Relaxed structures: AlB3P4

A uniaxial stress strained AlB3P4 along [111]. Positive strain is tensile. Indices refer to the conventional cell of the ordered crystal (P-43m). The atoms and the rest of the lattice relaxed, so that the only stress is the imposed one.

AlB3P4 (P-43m), +1.5% uniaxial strain along [111], relaxed in LDA (GPAW):
{"group": "R3m", "cell": {"a": 6.705, "c": 8.355}, "sites": [["Al", "3a", 0, 0, 0.0023], ["B", "9b", 0.1668, 0.3336, 0.3333], ["P", "3a", 0, 0, 0.269], ["P", "9b", 0.0246, 0.5123, 0.2429]]}

AlB3P4 (P-43m), +3% uniaxial strain along [111], relaxed in LDA (GPAW):
{"group": "R3m", "cell": {"a": 6.689, "c": 8.478}, "sites": [["Al", "3a", 0, 0, 0.0044], ["B", "9b", 0.1669, 0.3338, 0.3332], ["P", "3a", 0, 0, 0.2691], ["P", "9b", 0.0239, 0.512, 0.2423]]}

AlB3P4 (P-43m), +4.5% uniaxial strain along [111], relaxed in LDA (GPAW):
{"group": "R3m", "cell": {"a": 6.675, "c": 8.601}, "sites": [["Al", "3a", 0, 0, 0.0063], ["B", "9b", 0.1671, 0.3341, 0.333], ["P", "3a", 0, 0, 0.2692], ["P", "9b", 0.0233, 0.5116, 0.2418]]}

AlB3P4 (P-43m), +4.5% uniaxial strain along [111], other dimensions held, relaxed in LDA (GPAW):
{"group": "R3m", "cell": {"a": 6.721, "c": 8.601}, "sites": [["Al", "3a", 0, 0, 0.0054], ["B", "9b", 0.167, 0.334, 0.333], ["P", "3a", 0, 0, 0.2689], ["P", "9b", 0.0234, 0.5117, 0.2423]]}
